Relaxed structures: GeSb4Te7

In GeSb4Te7, one Sb atom in 12 (site 2 of 2) was replaced by P, Ta or Ir. All runs used one cell of 36 atoms, in which the atoms and the lattice relaxed.

GeSb4Te7 (P-3m1), relaxed in r2SCAN+rVV10:
{"group": "P-3m1", "cell": {"a": 4.275, "c": 23.839}, "sites": [["Ge", "1a", 0, 0, 0], ["Sb", "2d", "1/3", "2/3", 0.1542], ["Sb", "2d", "1/3", "2/3", 0.417], ["Te", "1b", 0, 0, 0.5], ["Te", "2c", 0, 0, 0.2255], ["Te", "2d", "1/3", "2/3", 0.6547], ["Te", "2d", "1/3", "2/3", 0.9298]]}

GeSb4Te7 (P-3m1), relaxed in rVV10:
{"group": "P-3m1", "cell": {"a": 4.383, "c": 23.795}, "sites": [["Ge", "1a", 0, 0, 0], ["Sb", "2d", "1/3", "2/3", 0.1578], ["Sb", "2d", "1/3", "2/3", 0.4153], ["Te", "1b", 0, 0, 0.5], ["Te", "2c", 0, 0, 0.2301], ["Te", "2d", "1/3", "2/3", 0.6574], ["Te", "2d", "1/3", "2/3", 0.9279]]}

P substituting for Sb (site 2 of 2) in GeSb4Te7 (P-3m1), 1 in 12, relaxed in r2SCAN+rVV10:
{"group": "P31m", "cell": {"a": 7.37, "c": 23.858}, "sites": [["Ge", "3c", 0, 0.3319, 0.0003], ["P", "1a", 0, 0, 0.4042], ["Sb", "1a", 0, 0, 0.1561], ["Sb", "2b", "1/3", "2/3", 0.1546], ["Sb", "2b", "1/3", "2/3", 0.4221], ["Sb", "3c", 0, 0.6624, 0.5811], ["Sb", "3c", 0, 0.6657, 0.8455], ["Te", "1a", 0, 0, 0.6529], ["Te", "1a", 0, 0, 0.9302], ["Te", "2b", "1/3", "2/3", 0.6534], ["Te", "2b", "1/3", "2/3", 0.9298], ["Te", "3c", 0, 0.3277, 0.498], ["Te", "3c", 0, 0.3337, 0.7739], ["Te", "3c", 0, 0.3381, 0.2268], ["Te", "3c", 0, 0.6682, 0.0709], ["Te", "3c", 0, 0.6942, 0.3491]]}

P substituting for Sb (site 2 of 2) in GeSb4Te7 (P-3m1), 1 in 12, relaxed in rVV10:
{"group": "P31m", "cell": {"a": 7.552, "c": 23.779}, "sites": [["Ge", "3c", 0, 0.6681, 0.9995], ["P", "1a", 0, 0, 0.5975], ["Sb", "1a", 0, 0, 0.8401], ["Sb", "2b", "1/3", "2/3", 0.5803], ["Sb", "2b", "1/3", "2/3", 0.8412], ["Sb", "3c", 0, 0.3343, 0.1582], ["Sb", "3c", 0, 0.338, 0.4175], ["Te", "1a", 0, 0, 0.0714], ["Te", "1a", 0, 0, 0.3445], ["Te", "2b", "1/3", "2/3", 0.0719], ["Te", "2b", "1/3", "2/3", 0.3439], ["Te", "3c", 0, 0.3072, 0.654], ["Te", "3c", 0, 0.3315, 0.9268], ["Te", "3c", 0, 0.6612, 0.7679], ["Te", "3c", 0, 0.6664, 0.231], ["Te", "3c", 0, 0.672, 0.5024]]}

Ta substituting for Sb (site 2 of 2) in GeSb4Te7 (P-3m1), 1 in 12, spin-polarized, relaxed in r2SCAN+rVV10:
{"group": "P31m", "cell": {"a": 7.395, "c": 23.77}, "sites": [["Ge", "3c", 0, 0.3346, 0.0009], ["Sb", "1a", 0, 0, 0.1574], ["Sb", "2b", "1/3", "2/3", 0.155], ["Sb", "2b", "1/3", "2/3", 0.4153], ["Sb", "3c", 0, 0.6673, 0.58], ["Sb", "3c", 0, 0.6673, 0.8459], ["Ta", "1a", 0, 0, 0.422], ["Te", "1a", 0, 0, 0.6502], ["Te", "1a", 0, 0, 0.9295], ["Te", "2b", "1/3", "2/3", 0.6522], ["Te", "2b", "1/3", "2/3", 0.9298], ["Te", "3c", 0, 0.3138, 0.4939], ["Te", "3c", 0, 0.3337, 0.2268], ["Te", "3c", 0, 0.3339, 0.7741], ["Te", "3c", 0, 0.6657, 0.0707], ["Te", "3c", 0, 0.6937, 0.3532]]}

Ta substituting for Sb (site 2 of 2) in GeSb4Te7 (P-3m1), 1 in 12, spin-polarized, relaxed in rVV10:
{"group": "P31m", "cell": {"a": 7.589, "c": 23.666}, "sites": [["Ge", "3c", 0, 0.3353, 0.9993], ["Sb", "1a", 0, 0, 0.8388], ["Sb", "2b", "1/3", "2/3", 0.5854], ["Sb", "2b", "1/3", "2/3", 0.8418], ["Sb", "3c", 0, 0.6677, 0.158], ["Sb", "3c", 0, 0.6678, 0.4171], ["Ta", "1a", 0, 0, 0.5788], ["Te", "1a", 0, 0, 0.0735], ["Te", "1a", 0, 0, 0.3462], ["Te", "2b", "1/3", "2/3", 0.0731], ["Te", "2b", "1/3", "2/3", 0.3445], ["Te", "3c", 0, 0.3112, 0.5065], ["Te", "3c", 0, 0.334, 0.769], ["Te", "3c", 0, 0.3343, 0.2312], ["Te", "3c", 0, 0.6651, 0.9281], ["Te", "3c", 0, 0.697, 0.6487]]}

Ir substituting for Sb (site 2 of 2) in GeSb4Te7 (P-3m1), 1 in 12, relaxed in r2SCAN+rVV10:
{"group": "P31m", "cell": {"a": 7.356, "c": 23.716}, "sites": [["Ge", "3c", 0, 0.6649, 0.0013], ["Ir", "1a", 0, 0, 0.4237], ["Sb", "1a", 0, 0, 0.1604], ["Sb", "2b", "1/3", "2/3", 0.1558], ["Sb", "2b", "1/3", "2/3", 0.4151], ["Sb", "3c", 0, 0.3323, 0.5783], ["Sb", "3c", 0, 0.3325, 0.8453], ["Te", "1a", 0, 0, 0.6493], ["Te", "1a", 0, 0, 0.9294], ["Te", "2b", "1/3", "2/3", 0.6512], ["Te", "2b", "1/3", "2/3", 0.9298], ["Te", "3c", 0, 0.2892, 0.3547], ["Te", "3c", 0, 0.3337, 0.0716], ["Te", "3c", 0, 0.6632, 0.2293], ["Te", "3c", 0, 0.6659, 0.7728], ["Te", "3c", 0, 0.6976, 0.4911]]}

Ir substituting for Sb (site 2 of 2) in GeSb4Te7 (P-3m1), 1 in 12, relaxed in rVV10:
{"group": "P31m", "cell": {"a": 7.547, "c": 23.62}, "sites": [["Ge", "3c", 0, 0.6643, 0.9983], ["Ir", "1a", 0, 0, 0.5791], ["Sb", "1a", 0, 0, 0.8353], ["Sb", "2b", "1/3", "2/3", 0.5865], ["Sb", "2b", "1/3", "2/3", 0.84], ["Sb", "3c", 0, 0.3311, 0.4198], ["Sb", "3c", 0, 0.3321, 0.1584], ["Te", "1a", 0, 0, 0.073], ["Te", "1a", 0, 0, 0.3476], ["Te", "2b", "1/3", "2/3", 0.0723], ["Te", "2b", "1/3", "2/3", 0.3459], ["Te", "3c", 0, 0.2912, 0.6482], ["Te", "3c", 0, 0.3351, 0.9264], ["Te", "3c", 0, 0.6644, 0.7654], ["Te", "3c", 0, 0.6651, 0.2322], ["Te", "3c", 0, 0.7005, 0.5098]]}
